Relaxed structures: CdSe

Shear strain was applied to CdSe between [1-100] and [0001]. The strain is the decrease of the right angle between them, in hundredths of a radian. Only the atoms relaxed in the strained cells.

CdSe (P63mc), +1.12% shear strain between [1-100] and [0001], relaxed in r2SCAN (our DFT code):
{"group": "Cm", "cell": {"a": 7.518, "b": 4.34, "c": 7.079, "beta": 90.64}, "sites": [["Cd", "2a", 0.1672, 0.5, 0.0005], ["Cd", "2a", 0.3339, 0, 0.5005], ["Se", "2a", 0.1661, 0.5, 0.3763], ["Se", "2a", 0.3327, 0, 0.8763]]}

CdSe (P63mc), +1.12% shear strain between [1-100] and [0001], relaxed in PBEsol (our DFT code):
{"group": "Cm", "cell": {"a": 7.451, "b": 4.302, "c": 7.021, "beta": 90.64}, "sites": [["Cd", "2a", 0.1672, 0.5, 0.0005], ["Cd", "2a", 0.3339, 0, 0.5006], ["Se", "2a", 0.1661, 0.5, 0.3763], ["Se", "2a", 0.3327, 0, 0.8762]]}

CdSe (P63mc), +1.12% shear strain between [1-100] and [0001], relaxed in mBEEF (VASP):
{"group": "Cm", "cell": {"a": 7.56, "b": 4.365, "c": 7.112, "beta": 90.64}, "sites": [["Cd", "2a", 0.1673, 0.5, 0.0003], ["Cd", "2a", 0.3337, 0, 0.5003], ["Se", "2a", 0.1661, 0.5, 0.3765], ["Se", "2a", 0.3329, 0, 0.8765]]}

CdSe (P63mc), +1.12% shear strain between [1-100] and [0001], relaxed in LDA (SIESTA):
{"group": "Cm", "cell": {"a": 7.35, "b": 4.244, "c": 6.906, "beta": 90.64}, "sites": [["Cd", "2a", 0.1673, 0.5, 0.0001], ["Cd", "2a", 0.334, 0, 0.5001], ["Se", "2a", 0.1661, 0.5, 0.3767], ["Se", "2a", 0.3327, 0, 0.8767]]}

CdSe (P63mc), +2.25% shear strain between [1-100] and [0001], relaxed in r2SCAN (our DFT code):
{"group": "Cm", "cell": {"a": 7.518, "b": 4.34, "c": 7.079, "beta": 91.29}, "sites": [["Cd", "2a", 0.1677, 0.5, 0.0005], ["Cd", "2a", 0.3346, 0, 0.5005], ["Se", "2a", 0.1656, 0.5, 0.3763], ["Se", "2a", 0.3321, 0, 0.8763]]}

CdSe (P63mc), +2.25% shear strain between [1-100] and [0001], relaxed in PBEsol (our DFT code):
{"group": "Cm", "cell": {"a": 7.452, "b": 4.302, "c": 7.022, "beta": 91.29}, "sites": [["Cd", "2a", 0.1677, 0.5, 0.0006], ["Cd", "2a", 0.3346, 0, 0.5006], ["Se", "2a", 0.1656, 0.5, 0.3762], ["Se", "2a", 0.3321, 0, 0.8762]]}

CdSe (P63mc), +2.25% shear strain between [1-100] and [0001], relaxed in mBEEF (VASP):
{"group": "Cm", "cell": {"a": 7.561, "b": 4.365, "c": 7.112, "beta": 91.29}, "sites": [["Cd", "2a", 0.1675, 0.5, 0.0002], ["Cd", "2a", 0.3344, 0, 0.5002], ["Se", "2a", 0.1659, 0.5, 0.3766], ["Se", "2a", 0.3322, 0, 0.8766]]}

CdSe (P63mc), +2.25% shear strain between [1-100] and [0001], relaxed in LDA (SIESTA):
{"group": "Cm", "cell": {"a": 7.351, "b": 4.244, "c": 6.906, "beta": 91.29}, "sites": [["Cd", "2a", 0.1679, 0.5, 0.0001], ["Cd", "2a", 0.3345, 0, 0.5001], ["Se", "2a", 0.1654, 0.5, 0.3767], ["Se", "2a", 0.3321, 0, 0.8767]]}

CdSe (P63mc), +3.38% shear strain between [1-100] and [0001], relaxed in r2SCAN (our DFT code):
{"group": "Cm", "cell": {"a": 7.519, "b": 4.34, "c": 7.079, "beta": 91.94}, "sites": [["Cd", "2a", 0.1682, 0.5, 0.0005], ["Cd", "2a", 0.3353, 0, 0.5005], ["Se", "2a", 0.1652, 0.5, 0.3763], ["Se", "2a", 0.3313, 0, 0.8763]]}

CdSe (P63mc), +3.38% shear strain between [1-100] and [0001], relaxed in PBEsol (our DFT code):
{"group": "Cm", "cell": {"a": 7.452, "b": 4.302, "c": 7.022, "beta": 91.94}, "sites": [["Cd", "2a", 0.1682, 0.5, 0.0006], ["Cd", "2a", 0.3353, 0, 0.5006], ["Se", "2a", 0.1652, 0.5, 0.3762], ["Se", "2a", 0.3313, 0, 0.8762]]}

CdSe (P63mc), +3.38% shear strain between [1-100] and [0001], relaxed in mBEEF (VASP):
{"group": "Cm", "cell": {"a": 7.561, "b": 4.365, "c": 7.113, "beta": 91.94}, "sites": [["Cd", "2a", 0.1684, 0.5, 0.0003], ["Cd", "2a", 0.3346, 0, 0.5003], ["Se", "2a", 0.1651, 0.5, 0.3765], ["Se", "2a", 0.3319, 0, 0.8765]]}

CdSe (P63mc), +3.38% shear strain between [1-100] and [0001], relaxed in LDA (SIESTA):
{"group": "Cm", "cell": {"a": 7.351, "b": 4.244, "c": 6.906, "beta": 91.94}, "sites": [["Cd", "2a", 0.1682, 0.5, 0.0001], ["Cd", "2a", 0.3355, 0, 0.5001], ["Se", "2a", 0.1652, 0.5, 0.3767], ["Se", "2a", 0.3312, 0, 0.8767]]}
